Relaxed structures: MgY

In MgY, every Y atom was replaced by Sc or Lu. Each began in the structure of MgY, and the atoms and the lattice relaxed within its symmetry.

MgY (Pm-3m), relaxed in PBE (VASP):
{"group": "Pm-3m", "cell": {"a": 3.801}, "sites": [["Mg", "1b", 0.5, 0.5, 0.5], ["Y", "1a", 0, 0, 0]]}

MgSc (Pm-3m), relaxed in PBE (VASP):
{"group": "Pm-3m", "cell": {"a": 3.597}, "sites": [["Mg", "1b", 0.5, 0.5, 0.5], ["Sc", "1a", 0, 0, 0]]}

MgLu (Pm-3m), relaxed in PBEsol (GPAW):
{"group": "Pm-3m", "cell": {"a": 3.671}, "sites": [["Lu", "1a", 0, 0, 0], ["Mg", "1b", 0.5, 0.5, 0.5]]}

MgLu (Pm-3m), held on the lattice of MgY, relaxed in PBE (VASP):
{"group": "Pm-3m", "cell": {"a": 3.801}, "sites": [["Lu", "1a", 0, 0, 0], ["Mg", "1b", 0.5, 0.5, 0.5]]}

MgLu (Pm-3m), held on the lattice of MgY, relaxed in PBEsol (GPAW):
{"group": "Pm-3m", "cell": {"a": 3.759}, "sites": [["Lu", "1a", 0, 0, 0], ["Mg", "1b", 0.5, 0.5, 0.5]]}

MgLu (Pm-3m), held on the lattice of MgY, relaxed in r2SCAN (GPAW):
{"group": "Pm-3m", "cell": {"a": 3.816}, "sites": [["Lu", "1a", 0, 0, 0], ["Mg", "1b", 0.5, 0.5, 0.5]]}
